Relaxed structures: InGaP2

In strained InGaP2, one P atom in 14 (next to 3 Ga and 1 In) was replaced by C or Si. All runs used one cell of 28 atoms, in which the atoms and the lattice normal to the strained plane relaxed.

InGaP2 (R3m), under +1.5% of biaxial strain in the (0001) plane ({111} on the underlying cubic axes), relaxed in PBE (VASP):
{"group": "R3m", "cell": {"a": 4.114, "c": 19.785}, "sites": [["Ga", "3a", 0, 0, 0.4999], ["In", "3a", 0, 0, 0.9998], ["P", "3a", 0, 0, 0.1301], ["P", "3a", 0, 0, 0.6202]]}

C substituting for P (next to 3 Ga and 1 In) in InGaP2 (R3m), under +1.5% of biaxial strain in the (0001) plane ({111} on the underlying cubic axes), 1 in 14, relaxed in PBE (VASP):
{"group": "R3", "cell": {"a": 10.884, "c": 19.495}, "sites": [["C", "3a", 0, 0, 0.1306], ["Ga", "3a", 0, 0, 0.4986], ["Ga", "9b", 0.0395, 0.8376, 0.1625], ["Ga", "9b", 0.1473, 0.4296, 0.4989], ["In", "3a", 0, 0, 0.0147], ["In", "9b", 0.0478, 0.8075, 0.6647], ["In", "9b", 0.141, 0.4284, 0.0008], ["P", "3a", 0, 0, 0.6202], ["P", "9b", 0.0457, 0.8116, 0.2848], ["P", "9b", 0.0539, 0.8083, 0.7965], ["P", "9b", 0.14, 0.4218, 0.132], ["P", "9b", 0.1474, 0.4348, 0.6216]]}

Si substituting for P (next to 3 Ga and 1 In) in InGaP2 (R3m), under +1.5% of biaxial strain in the (0001) plane ({111} on the underlying cubic axes), 1 in 14, relaxed in PBE (VASP):
{"group": "R3", "cell": {"a": 10.884, "c": 19.842}, "sites": [["Ga", "3a", 0, 0, 0.4996], ["Ga", "9b", 0.048, 0.8102, 0.166], ["Ga", "9b", 0.1418, 0.4284, 0.4993], ["In", "3a", 0, 0, 0.0004], ["In", "9b", 0.0492, 0.8106, 0.6676], ["In", "9b", 0.1436, 0.4291, 0.9999], ["P", "3a", 0, 0, 0.62], ["P", "9b", 0.0459, 0.809, 0.7975], ["P", "9b", 0.0483, 0.8079, 0.2869], ["P", "9b", 0.1424, 0.4286, 0.6193], ["P", "9b", 0.1439, 0.4301, 0.13], ["Si", "3a", 0, 0, 0.1305]]}
